Relaxed structures: MgSn2As2

In MgSn2As2, a fraction x of the As atoms was replaced by Bi. Every composition used one cell of 10 atoms with 4 of these sites, and the atoms and the lattice relaxed.

Mg2Sn4Bi3As (Cm), relaxed in r2SCAN (VASP):
{"group": "Cm", "cell": {"a": 17.561, "b": 4.672, "c": 7.155, "beta": 90.53}, "sites": [["As", "2a", 0.4271, 0.5, 0.8843], ["Bi", "2a", 0.076, 0, 0.411], ["Bi", "2a", 0.1827, 0.5, 0.8654], ["Bi", "2a", 0.3216, 0, 0.3657], ["Mg", "2a", 0.0832, 0, 0.9909], ["Mg", "2a", 0.4064, 0.5, 0.5161], ["Sn", "2a", 0.0091, 0.5, 0.7327], ["Sn", "2a", 0.1945, 0.5, 0.293], ["Sn", "2a", 0.3158, 0, 0.9322], ["Sn", "2a", 0.4837, 0, 0.1979]]}

MgSn2Bi2 (Cmc21), relaxed in r2SCAN (VASP):
{"group": "Cmc2_1", "cell": {"a": 5.561, "b": 16.768, "c": 6.168}, "sites": [["Bi", "4a", 0, 0.093, 0.1312], ["Bi", "4a", 0, 0.3125, 0.131], ["Mg", "4a", 0, 0.0962, 0.6314], ["Sn", "4a", 0, 0.292, 0.631], ["Sn", "4a", 0, 0.4976, 0.6309]]}
